Relaxed structures: CoPtNi6Si4

A uniaxial stress strained CoPtNi6Si4 along [010]. Positive strain is tensile. Indices refer to the conventional cell of the ordered crystal (Pm). The atoms and the rest of the lattice relaxed, so that the only stress is the imposed one.

CoPtNi6Si4 (Pm), -0.8% uniaxial strain along [010], relaxed in PBE (VASP):
{"group": "Pm", "cell": {"a": 5.17, "b": 3.691, "c": 7.248, "beta": 90.3}, "sites": [["Co", "1b", 0.5417, 0.5, 0.6901], ["Ni", "1a", 0.3193, 0, 0.9396], ["Ni", "1a", 0.4565, 0, 0.3106], ["Ni", "1a", 0.8478, 0, 0.5577], ["Ni", "1a", 0.9712, 0, 0.2134], ["Ni", "1b", 0.0457, 0.5, 0.7927], ["Ni", "1b", 0.1681, 0.5, 0.4397], ["Pt", "1b", 0.6688, 0.5, 0.0619], ["Si", "1a", 0.2864, 0, 0.6198], ["Si", "1a", 0.7676, 0, 0.8607], ["Si", "1b", 0.2056, 0.5, 0.1182], ["Si", "1b", 0.7212, 0.5, 0.3957]]}

CoPtNi6Si4 (Pm), +0.8% uniaxial strain along [010], relaxed in PBE (VASP):
{"group": "Pm", "cell": {"a": 5.115, "b": 3.751, "c": 7.222, "beta": 90.34}, "sites": [["Co", "1b", 0.5411, 0.5, 0.6923], ["Ni", "1a", 0.3173, 0, 0.9396], ["Ni", "1a", 0.4573, 0, 0.3084], ["Ni", "1a", 0.8458, 0, 0.5579], ["Ni", "1a", 0.9704, 0, 0.2132], ["Ni", "1b", 0.0457, 0.5, 0.7909], ["Ni", "1b", 0.1701, 0.5, 0.4396], ["Pt", "1b", 0.6691, 0.5, 0.0617], ["Si", "1a", 0.2907, 0, 0.6181], ["Si", "1a", 0.7726, 0, 0.8638], ["Si", "1b", 0.2019, 0.5, 0.1169], ["Si", "1b", 0.7182, 0.5, 0.3975]]}

CoPtNi6Si4 (Pm), +1.6% uniaxial strain along [010], relaxed in PBE (VASP):
{"group": "Pm", "cell": {"a": 5.094, "b": 3.78, "c": 7.206, "beta": 90.36}, "sites": [["Co", "1b", 0.5406, 0.5, 0.6932], ["Ni", "1a", 0.3166, 0, 0.9396], ["Ni", "1a", 0.4577, 0, 0.3077], ["Ni", "1a", 0.845, 0, 0.5581], ["Ni", "1a", 0.9701, 0, 0.2128], ["Ni", "1b", 0.0455, 0.5, 0.7902], ["Ni", "1b", 0.1708, 0.5, 0.4395], ["Pt", "1b", 0.669, 0.5, 0.0617], ["Si", "1a", 0.2925, 0, 0.6173], ["Si", "1a", 0.7748, 0, 0.8654], ["Si", "1b", 0.2004, 0.5, 0.1163], ["Si", "1b", 0.717, 0.5, 0.3984]]}

CoPtNi6Si4 (Pm), +1.6% uniaxial strain along [010], other dimensions held, relaxed in PBE (VASP):
{"group": "Pm", "cell": {"a": 5.139, "b": 3.78, "c": 7.237, "beta": 90.31}, "sites": [["Co", "1b", 0.5403, 0.5, 0.6915], ["Ni", "1a", 0.3178, 0, 0.9396], ["Ni", "1a", 0.4581, 0, 0.3096], ["Ni", "1a", 0.846, 0, 0.558], ["Ni", "1a", 0.9713, 0, 0.2117], ["Ni", "1b", 0.0449, 0.5, 0.7917], ["Ni", "1b", 0.1697, 0.5, 0.4395], ["Pt", "1b", 0.6687, 0.5, 0.0618], ["Si", "1a", 0.2899, 0, 0.6181], ["Si", "1a", 0.7712, 0, 0.8642], ["Si", "1b", 0.2027, 0.5, 0.1167], ["Si", "1b", 0.7194, 0.5, 0.3975]]}
